Relaxed structures: ZnSiAs2

Biaxial strain was applied to ZnSiAs2 in the (110) plane. Positive strain is tensile. The atoms and the rest of the lattice relaxed, so that the only stress is the imposed one.

ZnSiAs2 (I-42d), -1.2% biaxial strain in the (110) plane, relaxed in HSE06 (VASP):
{"group": "Fdd2", "cell": {"a": 7.858, "b": 8.01, "c": 10.791}, "sites": [["As", "16b", 0.0074, 0.258, 0.1258], ["Si", "8a", 0, 0, 0.7495], ["Zn", "8a", 0, 0, 0.249]]}

ZnSiAs2 (I-42d), -1.2% biaxial strain in the (110) plane, relaxed in PBEsol (GPAW):
{"group": "Fdd2", "cell": {"a": 7.814, "b": 7.97, "c": 10.8}, "sites": [["As", "16b", 0.0047, 0.2448, 0.8742], ["Si", "8a", 0, 0, 0.7506], ["Zn", "8a", 0, 0, 0.2511]]}

ZnSiAs2 (I-42d), -1.2% biaxial strain in the (110) plane, relaxed in r2SCAN (VASP):
{"group": "Fdd2", "cell": {"a": 7.834, "b": 7.985, "c": 10.795}, "sites": [["As", "16b", 0.0061, 0.2434, 0.8743], ["Si", "8a", 0, 0, 0.7506], ["Zn", "8a", 0, 0, 0.2508]]}

ZnSiAs2 (I-42d), -2.4% biaxial strain in the (110) plane, relaxed in HSE06 (VASP):
{"group": "Fdd2", "cell": {"a": 7.762, "b": 8.075, "c": 10.66}, "sites": [["As", "16b", 0.007, 0.2418, 0.8734], ["Si", "8a", 0, 0, 0.7512], ["Zn", "8a", 0, 0, 0.2521]]}

ZnSiAs2 (I-42d), -2.4% biaxial strain in the (110) plane, relaxed in PBEsol (GPAW):
{"group": "Fdd2", "cell": {"a": 7.72, "b": 8.039, "c": 10.669}, "sites": [["As", "16b", 0.0043, 0.2445, 0.8732], ["Si", "8a", 0, 0, 0.7512], ["Zn", "8a", 0, 0, 0.2523]]}

ZnSiAs2 (I-42d), -2.4% biaxial strain in the (110) plane, relaxed in r2SCAN (VASP):
{"group": "Fdd2", "cell": {"a": 7.739, "b": 8.048, "c": 10.664}, "sites": [["As", "16b", 0.0057, 0.2432, 0.8734], ["Si", "8a", 0, 0, 0.7512], ["Zn", "8a", 0, 0, 0.252]]}

ZnSiAs2 (I-42d), -3.6% biaxial strain in the (110) plane, relaxed in HSE06 (VASP):
{"group": "Fdd2", "cell": {"a": 7.667, "b": 8.146, "c": 10.529}, "sites": [["As", "16b", 0.0066, 0.2585, 0.1277], ["Si", "8a", 0, 0, 0.7481], ["Zn", "8a", 0, 0, 0.2466]]}

ZnSiAs2 (I-42d), -3.6% biaxial strain in the (110) plane, relaxed in PBEsol (GPAW):
{"group": "Fdd2", "cell": {"a": 7.625, "b": 8.114, "c": 10.538}, "sites": [["As", "16b", 0.004, 0.2442, 0.8721], ["Si", "8a", 0, 0, 0.752], ["Zn", "8a", 0, 0, 0.2537]]}

ZnSiAs2 (I-42d), -3.6% biaxial strain in the (110) plane, relaxed in r2SCAN (VASP):
{"group": "Fdd2", "cell": {"a": 7.644, "b": 8.12, "c": 10.532}, "sites": [["As", "16b", 0.0053, 0.2429, 0.8724], ["Si", "8a", 0, 0, 0.7518], ["Zn", "8a", 0, 0, 0.2534]]}

ZnSiAs2 (I-42d), -3.6% biaxial strain in the (110) plane, other dimensions held, relaxed in HSE06 (VASP):
{"group": "Fdd2", "cell": {"a": 7.667, "b": 7.953, "c": 10.529}, "sites": [["As", "16b", 0.0063, 0.2576, 0.1267], ["Si", "8a", 0, 0, 0.749], ["Zn", "8a", 0, 0, 0.2476]]}

ZnSiAs2 (I-42d), -3.6% biaxial strain in the (110) plane, other dimensions held, relaxed in PBEsol (GPAW):
{"group": "Fdd2", "cell": {"a": 7.625, "b": 7.909, "c": 10.538}, "sites": [["As", "16b", 0.0038, 0.245, 0.8732], ["Si", "8a", 0, 0, 0.751], ["Zn", "8a", 0, 0, 0.2525]]}

ZnSiAs2 (I-42d), -3.6% biaxial strain in the (110) plane, other dimensions held, relaxed in r2SCAN (VASP):
{"group": "Fdd2", "cell": {"a": 7.644, "b": 7.929, "c": 10.532}, "sites": [["As", "16b", 0.0051, 0.2436, 0.8733], ["Si", "8a", 0, 0, 0.751], ["Zn", "8a", 0, 0, 0.2524]]}
